Relaxed structures: TaC

The outermost plane of Ta on both faces of a (11-20) film of TaC was replaced by V, Nb or W. The film has 10 atoms in its cell. They relaxed, at the in-plane lattice that an earlier step gave it.

A (11-20) film of TaC, about 8 Å thick, relaxed in PBEsol (VASP):
10
Lattice="2.8551 0 0 0 5.2385 0 0 0 19.044" pbc="T T F"
Ta 1.428 2.784 6.611
C 0 4.234 6.731
C 0 1.742 7.954
Ta 1.428 5.209 8.005
Ta 1.428 2.625 9.522
C 0 4.363 9.522
Ta 1.428 5.209 11.039
C 0 1.742 11.09
C 0 4.234 12.313
Ta 1.428 2.784 12.433

A (11-20) film of TaC, about 8 Å thick, with V for the outermost Ta, relaxed in PBEsol (VASP):
10
Lattice="2.8551 0 0 0 5.2385 0 0 0 18.8095" pbc="T T F"
V 1.428 2.824 6.658
C 0 4.11 6.708
C 0 1.768 7.831
Ta 1.428 5.233 7.883
Ta 1.428 2.65 9.405
C 0 4.402 9.405
Ta 1.428 5.233 10.926
C 0 1.768 10.979
C 0 4.11 12.101
V 1.428 2.824 12.152

A (11-20) film of TaC, about 8 Å thick, with Nb for the outermost Ta, relaxed in PBEsol (VASP):
10
Lattice="2.8551 0 0 0 5.2385 0 0 0 18.8095" pbc="T T F"
Nb 1.428 2.782 6.47
C 0 4.221 6.635
C 0 1.752 7.846
Ta 1.428 5.213 7.893
Ta 1.428 2.622 9.405
C 0 4.365 9.405
Ta 1.428 5.213 10.917
C 0 1.752 10.964
C 0 4.221 12.174
Nb 1.428 2.782 12.339

A (11-20) film of TaC, about 8 Å thick, with W for the outermost Ta, relaxed in PBEsol (VASP):
10
Lattice="2.8551 0 0 0 5.2385 0 0 0 18.8095" pbc="T T F"
W 1.428 2.779 6.576
C 0 4.173 6.67
C 0 1.752 7.834
Ta 1.428 0 7.898
Ta 1.428 2.641 9.405
C 0 4.398 9.405
Ta 1.428 0 10.911
C 0 1.752 10.975
C 0 4.173 12.139
W 1.428 2.779 12.233
